Crystal record: BaZrTe6 (Amm2)

The starting structure is that of LaTe3 (Cmcm), with La replaced by equal parts of Ba and Zr in one ordered arrangement.

The DFT code relaxed the cell in PBE+D3(BJ), with the DFT code's soft PAW datasets, plane waves to 420 eV, Gaussian smearing of 0.1 eV.

Computing times, on virtual CPUs of a shared Intel Xeon (Granite Rapids) server
Method | k-points | One run
PBE+D3(BJ) | 9×9×9 | 2.4 min on 2 CPUs
r2SCAN | 9×9×9 | 3.4 min on 2 CPUs
One run is the wall time to compute the 8-atom cell from scratch, at fixed geometry with those k-points, plus any analysis of its bands, orbitals and charges, which differs between methods.

The density of states is a broadened average over interpolated bands, and can be 20% or more from the value at the Fermi level itself. The k-mesh alone can make changes of about 3% in the density of states, so its trend here is hardly resolved.

The crystal is orthorhombic (Amm2). Its primitive cell in POSCAR format:
BaZrTe6
1.0
0 -4.3226 0
4.3094 0 0
0 2.1613 13.0122
Zr Te Ba
1 6 1
Direct
0.1613 0 0.3226
0.0756 0.5 0.1512
0.9432 0 0.8865
0.4406 0.5 0.8812
0.5758 0 0.1516
0.6974 0.5 0.3947
0.2741 0 0.5483
0.832 0.5 0.6639

Formation energy (eV/atom): PBE+D3(BJ) gives −0.713
Volume per atom (Å³): PBE+D3(BJ) gives 30.30
Density of states at E_F (states/eV per atom): PBE+D3(BJ) gives 0.39

It has no band gap in PBE+D3(BJ), and the states at the Fermi level are mainly Te p.